Relaxed structures: CrRh2Sn

In CrRh2Sn, every Rh atom was replaced by Co, Ir or Pt. Each began in the structure of CrRh2Sn, and the atoms and the lattice relaxed within its symmetry.

CrRh2Sn (Fm-3m), spin-polarized, unstable to distortion according to a learned potential, relaxed in PBEsol (our DFT code):
{"group": "Fm-3m", "cell": {"a": 6.208}, "sites": [["Cr", "4a", 0, 0, 0], ["Rh", "8c", 0.25, 0.25, 0.25], ["Sn", "4b", 0, 0, 0.5]]}

CrRh2Sn (Fm-3m), spin-polarized, unstable to distortion according to a learned potential, relaxed in r2SCAN (VASP):
{"group": "Fm-3m", "cell": {"a": 6.259}, "sites": [["Cr", "4a", 0, 0, 0], ["Rh", "8c", 0.25, 0.25, 0.25], ["Sn", "4b", 0, 0, 0.5]]}

CrCo2Sn (Fm-3m), spin-polarized, relaxed in r2SCAN (VASP):
{"group": "Fm-3m", "cell": {"a": 5.949}, "sites": [["Co", "8c", 0.25, 0.25, 0.25], ["Cr", "4a", 0, 0, 0], ["Sn", "4b", 0, 0, 0.5]]}

CrIr2Sn (Fm-3m), spin-polarized, unstable to distortion according to a learned potential, relaxed in r2SCAN (VASP):
{"group": "Fm-3m", "cell": {"a": 6.291}, "sites": [["Cr", "4a", 0, 0, 0], ["Ir", "8c", 0.25, 0.25, 0.25], ["Sn", "4b", 0, 0, 0.5]]}

CrPt2Sn (Fm-3m), spin-polarized, not the ground state, unstable to distortion according to a learned potential, relaxed in r2SCAN (VASP):
{"group": "Fm-3m", "cell": {"a": 6.419}, "sites": [["Cr", "4a", 0, 0, 0], ["Pt", "8c", 0.25, 0.25, 0.25], ["Sn", "4b", 0, 0, 0.5]]}

CrCo2Sn (Fm-3m), held on the lattice of CrRh2Sn, spin-polarized, relaxed in PBEsol (our DFT code):
{"group": "Fm-3m", "cell": {"a": 6.208}, "sites": [["Co", "8c", 0.25, 0.25, 0.25], ["Cr", "4a", 0, 0, 0], ["Sn", "4b", 0, 0, 0.5]]}

CrCo2Sn (Fm-3m), held on the lattice of CrRh2Sn, spin-polarized, relaxed in r2SCAN (VASP):
{"group": "Fm-3m", "cell": {"a": 6.259}, "sites": [["Co", "8c", 0.25, 0.25, 0.25], ["Cr", "4a", 0, 0, 0], ["Sn", "4b", 0, 0, 0.5]]}
